MoIrNi (P21/m)

The starting structure is a calculated one from the Alexandria database (agm005623832).

Method
Structure relaxed by r2SCAN in our DFT code. Relaxed separately: the hybrid HSE06 (our DFT code), PBEsol (our DFT code) and the machine-learned potential SevenNet-l3i5.

Computing times, on virtual CPUs of a shared AMD EPYC server
Method | k-points | One run
r2SCAN (our DFT code) | 10×9×10 | 1.8 min on 1 CPU
r2SCAN (VASP) | 10×9×10 | not given
PBEsol (our DFT code) | 10×9×10 | 63 s on 1 CPU
r2SCAN (our DFT code, second run) | 10×9×10 | 1.9 min on 2 CPUs
HSE06 (our DFT code) | 8×7×8 | 48 s on 6 CPUs
HSEsol (our DFT code) | 8×7×8 | 49 s on 6 CPUs
SevenNet-l3i5 | n/a | under 1 s on 1 CPU
One run is the wall time to compute the 6-atom cell from scratch, at fixed geometry with those k-points, plus any analysis of its bands, orbitals and charges, which differs between methods.

The properties listed below are for a state with no moment on Ni. HSE06 tends to make a metal's bands too wide and its moments too large, so a GGA is often nearer to measurement. The density of states is a broadened average over interpolated bands, and can be 20% or more from the value at the Fermi level itself. The k-mesh alone can make changes of about 3% in the density of states, so its trend here is hardly resolved.

Structure
Monoclinic, P21/m (No. 11), with a = 4.611 Å, b = 4.312 Å, c = 4.646 Å, β = 119.6°
Ni 2e (0.156, 1/4, 0.503)
Mo 2e (0.183, 3/4, 0.184)
Ir 2e (0.509, 1/4, 0.176)

Properties
Formation energy (eV/atom): r2SCAN gives −0.212, HSE06 gives −0.166, PBEsol gives −0.236, SevenNet-l3i5 gives −0.224
Volume per atom (Å³): r2SCAN gives 13.39, HSE06 gives 13.21, PBEsol gives 13.22, SevenNet-l3i5 gives 13.61
Bulk modulus (GPa): PBEsol gives 304, SevenNet-l3i5 gives 273
Density of states at E_F (states/eV per atom): r2SCAN gives 0.73, HSE06 gives 0.55, PBEsol gives 0.75
Shear modulus (GPa): PBEsol gives 127, SevenNet-l3i5 gives 38
Debye temperature from elasticity (K): PBEsol gives 417, SevenNet-l3i5 gives 231
Highest phonon at Γ (cm⁻¹): PBEsol gives 264, SevenNet-l3i5 gives 218

It has no band gap in r2SCAN, and the states at the Fermi level are mainly Ni d, Ir d and Mo d. It has none in HSE06 or HSEsol either.

Stability
At 0 K, PBEsol finds no imaginary vibration at the zone centre.